Relaxed structures: Sc5CuZn4

One point defect at a time was put into Sc5CuZn4: Sc vacancy (site 1 of 3); Sc vacancy (site 3 of 3); Cu-on-Sc antisite (site 3 of 3). The perfect cell has 40 atoms. Its lattice was held, and the atoms relaxed.

Sc5CuZn4 (P4/mmm), relaxed in r2SCAN+rVV10:
{"group": "P4/mmm", "cell": {"a": 3.295, "c": 16.554}, "sites": [["Cu", "1d", 0.5, 0.5, 0.5], ["Sc", "1a", 0, 0, 0], ["Sc", "2g", 0, 0, 0.2018], ["Sc", "2g", 0, 0, 0.4049], ["Zn", "2h", 0.5, 0.5, 0.1014], ["Zn", "2h", 0.5, 0.5, 0.3024]]}

A neutral Sc vacancy (site 1 of 3) in Sc5CuZn4 (P4/mmm), 40-atom cell, relaxed in r2SCAN:
{"group": "I4/mmm", "cell": {"a": 6.613, "c": 33.235}, "sites": [["Cu", "8f", 0.25, 0.25, 0.25], ["Sc", "2b", 0, 0, 0.5], ["Sc", "4c", 0, 0.5, 0], ["Sc", "4e", 0, 0, 0.1042], ["Sc", "4e", 0, 0, 0.2012], ["Sc", "4e", 0, 0, 0.2959], ["Sc", "4e", 0, 0, 0.4055], ["Sc", "8g", 0, 0.5, 0.0982], ["Sc", "8g", 0, 0.5, 0.202], ["Zn", "16m", 0.2186, 0.2186, 0.0468], ["Zn", "16m", 0.2347, 0.2347, 0.3501]]}

A neutral Sc vacancy (site 1 of 3) in Sc5CuZn4 (P4/mmm), 40-atom cell, relaxed in PBEsol:
{"group": "I4/mmm", "cell": {"a": 6.558, "c": 32.91}, "sites": [["Cu", "8f", 0.25, 0.25, 0.25], ["Sc", "2b", 0, 0, 0.5], ["Sc", "4c", 0, 0.5, 0], ["Sc", "4e", 0, 0, 0.1042], ["Sc", "4e", 0, 0, 0.2012], ["Sc", "4e", 0, 0, 0.2962], ["Sc", "4e", 0, 0, 0.4056], ["Sc", "8g", 0, 0.5, 0.0984], ["Sc", "8g", 0, 0.5, 0.2019], ["Zn", "16m", 0.219, 0.219, 0.0466], ["Zn", "16m", 0.2355, 0.2355, 0.3501]]}

A neutral Sc vacancy (site 1 of 3) in Sc5CuZn4 (P4/mmm), 40-atom cell, relaxed in r2SCAN+rVV10:
{"group": "I4/mmm", "cell": {"a": 6.59, "c": 33.109}, "sites": [["Cu", "8f", 0.25, 0.25, 0.25], ["Sc", "2b", 0, 0, 0.5], ["Sc", "4c", 0, 0.5, 0], ["Sc", "4e", 0, 0, 0.1044], ["Sc", "4e", 0, 0, 0.2011], ["Sc", "4e", 0, 0, 0.2959], ["Sc", "4e", 0, 0, 0.4058], ["Sc", "8g", 0, 0.5, 0.0982], ["Sc", "8g", 0, 0.5, 0.2019], ["Zn", "16m", 0.2178, 0.2178, 0.0466], ["Zn", "16m", 0.2343, 0.2343, 0.3501]]}

A neutral Sc vacancy (site 3 of 3) in Sc5CuZn4 (P4/mmm), 40-atom cell, relaxed in r2SCAN:
{"group": "I4mm", "cell": {"a": 6.613, "c": 33.235}, "sites": [["Cu", "8c", 0.2137, 0.2137, 0.7514], ["Sc", "2a", 0, 0, 0.0019], ["Sc", "2a", 0, 0, 0.0978], ["Sc", "2a", 0, 0, 0.273], ["Sc", "2a", 0, 0, 0.4014], ["Sc", "2a", 0, 0, 0.4973], ["Sc", "2a", 0, 0, 0.6052], ["Sc", "2a", 0, 0, 0.6982], ["Sc", "2a", 0, 0, 0.8021], ["Sc", "2a", 0, 0, 0.8949], ["Sc", "4b", 0, 0.5, 0.0009], ["Sc", "4b", 0, 0.5, 0.1055], ["Sc", "4b", 0, 0.5, 0.205], ["Sc", "4b", 0, 0.5, 0.297], ["Sc", "4b", 0, 0.5, 0.3976], ["Zn", "8c", 0.2136, 0.2136, 0.1571], ["Zn", "8c", 0.2183, 0.2183, 0.344], ["Zn", "8c", 0.2361, 0.2361, 0.5516], ["Zn", "8c", 0.2392, 0.2392, 0.9493]]}

A neutral Sc vacancy (site 3 of 3) in Sc5CuZn4 (P4/mmm), 40-atom cell, relaxed in PBEsol:
{"group": "I4mm", "cell": {"a": 6.558, "c": 32.91}, "sites": [["Cu", "8c", 0.2123, 0.2123, 0.7513], ["Sc", "2a", 0, 0, 0.0024], ["Sc", "2a", 0, 0, 0.0981], ["Sc", "2a", 0, 0, 0.2703], ["Sc", "2a", 0, 0, 0.4016], ["Sc", "2a", 0, 0, 0.4974], ["Sc", "2a", 0, 0, 0.6054], ["Sc", "2a", 0, 0, 0.6977], ["Sc", "2a", 0, 0, 0.8029], ["Sc", "2a", 0, 0, 0.8948], ["Sc", "4b", 0, 0.5, 0.0009], ["Sc", "4b", 0, 0.5, 0.1055], ["Sc", "4b", 0, 0.5, 0.2052], ["Sc", "4b", 0, 0.5, 0.297], ["Sc", "4b", 0, 0.5, 0.3973], ["Zn", "8c", 0.2129, 0.2129, 0.1577], ["Zn", "8c", 0.2164, 0.2164, 0.3437], ["Zn", "8c", 0.2357, 0.2357, 0.5517], ["Zn", "8c", 0.238, 0.238, 0.9494]]}

A neutral Sc vacancy (site 3 of 3) in Sc5CuZn4 (P4/mmm), 40-atom cell, relaxed in r2SCAN+rVV10:
{"group": "I4mm", "cell": {"a": 6.59, "c": 33.109}, "sites": [["Cu", "8c", 0.2134, 0.2134, 0.7513], ["Sc", "2a", 0, 0, 0.0021], ["Sc", "2a", 0, 0, 0.0979], ["Sc", "2a", 0, 0, 0.2718], ["Sc", "2a", 0, 0, 0.4015], ["Sc", "2a", 0, 0, 0.4972], ["Sc", "2a", 0, 0, 0.6054], ["Sc", "2a", 0, 0, 0.698], ["Sc", "2a", 0, 0, 0.8023], ["Sc", "2a", 0, 0, 0.8947], ["Sc", "4b", 0, 0.5, 0.0009], ["Sc", "4b", 0, 0.5, 0.1056], ["Sc", "4b", 0, 0.5, 0.2051], ["Sc", "4b", 0, 0.5, 0.297], ["Sc", "4b", 0, 0.5, 0.3974], ["Zn", "8c", 0.2127, 0.2127, 0.1575], ["Zn", "8c", 0.2173, 0.2173, 0.3438], ["Zn", "8c", 0.2356, 0.2356, 0.5517], ["Zn", "8c", 0.2385, 0.2385, 0.9493]]}

A neutral Cu-on-Sc antisite (site 3 of 3) in Sc5CuZn4 (P4/mmm), 40-atom cell, relaxed in r2SCAN:
{"group": "I4mm", "cell": {"a": 6.613, "c": 33.235}, "sites": [["Cu", "2a", 0, 0, 0.2067], ["Cu", "8c", 0.248, 0.248, 0.7477], ["Sc", "2a", 0, 0, 0.0015], ["Sc", "2a", 0, 0, 0.0985], ["Sc", "2a", 0, 0, 0.2913], ["Sc", "2a", 0, 0, 0.3984], ["Sc", "2a", 0, 0, 0.4978], ["Sc", "2a", 0, 0, 0.6075], ["Sc", "2a", 0, 0, 0.7006], ["Sc", "2a", 0, 0, 0.7941], ["Sc", "2a", 0, 0, 0.8961], ["Sc", "4b", 0, 0.5, 0.0005], ["Sc", "4b", 0, 0.5, 0.1032], ["Sc", "4b", 0, 0.5, 0.2026], ["Sc", "4b", 0, 0.5, 0.297], ["Sc", "4b", 0, 0.5, 0.3988], ["Zn", "8c", 0.2209, 0.2209, 0.1558], ["Zn", "8c", 0.2361, 0.2361, 0.5515], ["Zn", "8c", 0.2442, 0.2442, 0.3468], ["Zn", "8c", 0.2446, 0.2446, 0.949]]}

A neutral Cu-on-Sc antisite (site 3 of 3) in Sc5CuZn4 (P4/mmm), 40-atom cell, relaxed in PBEsol:
{"group": "I4mm", "cell": {"a": 6.558, "c": 32.91}, "sites": [["Cu", "2a", 0, 0, 0.2067], ["Cu", "8c", 0.2476, 0.2476, 0.7478], ["Sc", "2a", 0, 0, 0.0019], ["Sc", "2a", 0, 0, 0.0986], ["Sc", "2a", 0, 0, 0.2912], ["Sc", "2a", 0, 0, 0.3986], ["Sc", "2a", 0, 0, 0.4976], ["Sc", "2a", 0, 0, 0.6078], ["Sc", "2a", 0, 0, 0.7007], ["Sc", "2a", 0, 0, 0.7943], ["Sc", "2a", 0, 0, 0.8958], ["Sc", "4b", 0, 0.5, 0.0005], ["Sc", "4b", 0, 0.5, 0.1031], ["Sc", "4b", 0, 0.5, 0.2026], ["Sc", "4b", 0, 0.5, 0.2969], ["Sc", "4b", 0, 0.5, 0.3986], ["Zn", "8c", 0.2217, 0.2217, 0.1556], ["Zn", "8c", 0.2354, 0.2354, 0.5515], ["Zn", "8c", 0.2431, 0.2431, 0.949], ["Zn", "8c", 0.2433, 0.2433, 0.3468]]}

A neutral Cu-on-Sc antisite (site 3 of 3) in Sc5CuZn4 (P4/mmm), 40-atom cell, relaxed in r2SCAN+rVV10:
{"group": "I4mm", "cell": {"a": 6.59, "c": 33.109}, "sites": [["Cu", "2a", 0, 0, 0.2067], ["Cu", "8c", 0.2492, 0.2492, 0.7476], ["Sc", "2a", 0, 0, 0.0017], ["Sc", "2a", 0, 0, 0.0985], ["Sc", "2a", 0, 0, 0.2915], ["Sc", "2a", 0, 0, 0.3984], ["Sc", "2a", 0, 0, 0.4976], ["Sc", "2a", 0, 0, 0.6078], ["Sc", "2a", 0, 0, 0.7006], ["Sc", "2a", 0, 0, 0.794], ["Sc", "2a", 0, 0, 0.896], ["Sc", "4b", 0, 0.5, 0.0006], ["Sc", "4b", 0, 0.5, 0.1032], ["Sc", "4b", 0, 0.5, 0.2025], ["Sc", "4b", 0, 0.5, 0.297], ["Sc", "4b", 0, 0.5, 0.3987], ["Zn", "8c", 0.2208, 0.2208, 0.1558], ["Zn", "8c", 0.2355, 0.2355, 0.5516], ["Zn", "8c", 0.244, 0.244, 0.949], ["Zn", "8c", 0.2445, 0.2445, 0.3468]]}
